Relaxed structures: Al4CN2O

In Al4CN2O, every Al atom was replaced by Ga or In. Each began in the structure of Al4CN2O, and the atoms and the lattice relaxed within its symmetry.

Ga4CN2O (I-42m), relaxed in r2SCAN (our DFT code):
{"group": "I-42m", "cell": {"a": 4.521, "c": 9.198}, "sites": [["C", "2a", 0, 0, 0], ["Ga", "8i", 0.2403, 0.2403, 0.8723], ["N", "4d", 0, 0.5, 0.25], ["O", "2b", 0, 0, 0.5]]}

Ga4CN2O (I-42m), relaxed in PBEsol (our DFT code):
{"group": "I-42m", "cell": {"a": 4.522, "c": 9.199}, "sites": [["C", "2a", 0, 0, 0], ["Ga", "8i", 0.2403, 0.2403, 0.8723], ["N", "4d", 0, 0.5, 0.25], ["O", "2b", 0, 0, 0.5]]}

Ga4CN2O (I-42m), relaxed in mBEEF (VASP):
{"group": "I-42m", "cell": {"a": 4.519, "c": 9.209}, "sites": [["C", "2a", 0, 0, 0], ["Ga", "8i", 0.2411, 0.2411, 0.8726], ["N", "4d", 0, 0.5, 0.25], ["O", "2b", 0, 0, 0.5]]}

In4CN2O (I-42m), relaxed in r2SCAN (our DFT code):
{"group": "I-42m", "cell": {"a": 5.002, "c": 10.237}, "sites": [["C", "2a", 0, 0, 0], ["In", "8i", 0.2429, 0.2429, 0.8728], ["N", "4d", 0, 0.5, 0.25], ["O", "2b", 0, 0, 0.5]]}

In4CN2O (I-42m), relaxed in PBEsol (our DFT code):
{"group": "I-42m", "cell": {"a": 4.99, "c": 10.205}, "sites": [["C", "2a", 0, 0, 0], ["In", "8i", 0.2427, 0.2427, 0.8728], ["N", "4d", 0, 0.5, 0.25], ["O", "2b", 0, 0, 0.5]]}

In4CN2O (I-42m), relaxed in mBEEF (VASP):
{"group": "I-42m", "cell": {"a": 5.016, "c": 10.256}, "sites": [["C", "2a", 0, 0, 0], ["In", "8i", 0.2422, 0.2422, 0.8728], ["N", "4d", 0, 0.5, 0.25], ["O", "2b", 0, 0, 0.5]]}

Ga4CN2O (I-42m), held on the lattice of Al4CN2O, relaxed in r2SCAN (our DFT code):
{"group": "I-42m", "cell": {"a": 4.391, "c": 8.96}, "sites": [["C", "2a", 0, 0, 0], ["Ga", "8i", 0.2417, 0.2417, 0.8727], ["N", "4d", 0, 0.5, 0.25], ["O", "2b", 0, 0, 0.5]]}

Ga4CN2O (I-42m), held on the lattice of Al4CN2O, relaxed in PBEsol (our DFT code):
{"group": "I-42m", "cell": {"a": 4.397, "c": 8.98}, "sites": [["C", "2a", 0, 0, 0], ["Ga", "8i", 0.2417, 0.2417, 0.8726], ["N", "4d", 0, 0.5, 0.25], ["O", "2b", 0, 0, 0.5]]}

Ga4CN2O (I-42m), held on the lattice of Al4CN2O, relaxed in mBEEF (VASP):
{"group": "I-42m", "cell": {"a": 4.379, "c": 8.93}, "sites": [["C", "2a", 0, 0, 0], ["Ga", "8i", 0.2422, 0.2422, 0.8726], ["N", "4d", 0, 0.5, 0.25], ["O", "2b", 0, 0, 0.5]]}
